Tl2SnPbBr6 (R3)

Tl2SnPbBr6 was modelled from TlPbBr3 (R3c) by replacing 50% of the Pb by Sr in an ordered pattern, then replacing Sr by Sn.

Our DFT code relaxed the cell in r2SCAN, with our DFT code's soft PAW datasets, plane waves to 500 eV, Gaussian smearing of 0.02 eV. That geometry also served for the hybrid HSE06 (VASP). A copy was also relaxed with PBEsol (our DFT code).

Computing times, on virtual CPUs of a shared AMD EPYC server
Method | k-points | One run
r2SCAN (our DFT code) | 4×4×4 | 52 s on 1 CPU
PBEsol (our DFT code) | 4×4×4 | 33 s on 1 CPU
GLLB-SC (GPAW) | 4×4×4 | not given
MS0 (VASP) | 4×4×4 | not given
HSE06 (VASP) | 2×2×2 | not given
DD-PBE0 (VASP) | 2×2×2 | not given
One run is the wall time to compute the 10-atom cell from scratch, at fixed geometry with those k-points, plus any analysis of its bands, orbitals and charges, which differs between methods. One run of DD-PBE0 (VASP) leaves out the run for its permittivity.

Spin-orbit coupling is left out of the properties listed below, though the crystal holds Pb and Tl. The formation energy's elemental references include the Br2 molecule.

The crystal is trigonal (R3). Its primitive cell in extended XYZ format, in Å:
10
Lattice="4.0834 2.3575 6.6033 -4.0834 2.3575 6.6033 0 -4.7151 6.6033" pbc="T T T"
Br -1.47 -1.817 7.564
Br -0.838 2.181 7.564
Br 2.308 -0.365 7.564
Br -3.273 -0.211 10.825
Br 1.819 -2.729 10.825
Br 1.454 2.94 10.825
Tl 0 0 0.137
Tl 0 0 9.997
Sn 0 0 15.685
Pb 0 0 5.75

Tl has 6 Br at 3.35 to 3.41 Å; Sn has 6 Br at 2.88 to 3.07 Å; Pb has 6 Br at 2.96 to 3.10 Å.

At 0 K, r2SCAN finds no imaginary vibration at the zone centre.

Property | r2SCAN | HSE06 | PBEsol
Band gap (eV) | 2.39 | 2.73 | 1.77
Formation energy (eV/atom) | −1.061 | n/a | −0.934
Volume per atom (Å³) | 38.14 | n/a | 36.79
Mean static permittivity | 34.2 | n/a | 26.1
Bulk modulus (GPa) | n/a | n/a | 21
Harmonic-mean electron mass (m_e) | 0.645 | n/a | 0.564

In r2SCAN the gap is direct; the valence edge is mainly Br p and Sn s; the conduction edge is mainly Pb p and Sn p. Local-orbital BLYP in the program SIESTA disagrees on the volume per atom, giving 42.30 Å³.